Crystal record: RuNi2Cu3 (Pm)

The starting structure is that of Ni (Fm-3m), with 1/2 of the Ni replaced by Cu and 1/6 of the Ni replaced by Ru in one ordered arrangement.

Our DFT code relaxed the cell in r2SCAN, with our DFT code's soft PAW datasets, plane waves to 500 eV, Gaussian smearing of 0.1 eV. That geometry also served for the hybrid HSE06 (our DFT code) and the hybrid HSEsol (our DFT code). A copy was also relaxed with the machine-learned potential MACE-MPA-0.

Computing times, on virtual CPUs of a shared AMD EPYC server
Method | k-points | One run
r2SCAN (our DFT code) | 9×16×7 | 3.8 min on 1 CPU
r2SCAN (VASP) | 9×16×7 | not given
r2SCAN (our DFT code, second run) | 9×16×7 | 2 min on 1 CPU
HSE06 (our DFT code) | 7×13×6 | 2.4 min on 6 CPUs
HSEsol (our DFT code) | 7×13×6 | 3.8 min on 6 CPUs
MACE-MPA-0 | n/a | under 1 s on 1 CPU
One run is the wall time to compute the 6-atom cell from scratch, at fixed geometry with those k-points, plus any analysis of its bands, orbitals and charges, which differs between methods.

The properties listed below are for a state with no moment on Ni. HSE06 tends to make a metal's bands too wide and its moments too large, so a GGA is often nearer to measurement. HSEsol tends to make a metal's bands too wide and its moments too large, so a GGA is often nearer to measurement. HSEsol is HSE06's screened hybrid on PBEsol in place of PBE. The density of states is a broadened average over interpolated bands, and can be 20% or more from the value at the Fermi level itself.

Property | Method and value
Formation energy (eV/atom) | r2SCAN gives 0.119, MACE-MPA-0 gives 0.098
Volume per atom (Å³) | r2SCAN gives 11.52, MACE-MPA-0 gives 12.03
Bulk modulus (GPa) | MACE-MPA-0 gives 176
Density of states at E_F (states/eV per atom) | r2SCAN gives 0.98, HSE06 gives 0.48, HSEsol gives 0.48

It has no band gap in r2SCAN, and the states at the Fermi level are mainly Ni d and Ru d. It has none in HSE06 or HSEsol either.

At 0 K, MACE-MPA-0 finds no imaginary vibration in a supercell of 48 atoms. In r2SCAN it is unstable against its elements.

The crystal is monoclinic (Pm). Its primitive cell in extended XYZ format, in Å:
6
Lattice="-0.0149 4.3945 0 0 0 2.5253 6.2261 -0.0015 0" pbc="T T T"
Ni -0.007 2.211 1.263
Ni 4.127 0.701 1.263
Cu 0.013 0.052 0
Cu 2.052 1.462 0
Cu 2.026 3.669 1.263
Ru 4.204 2.89 0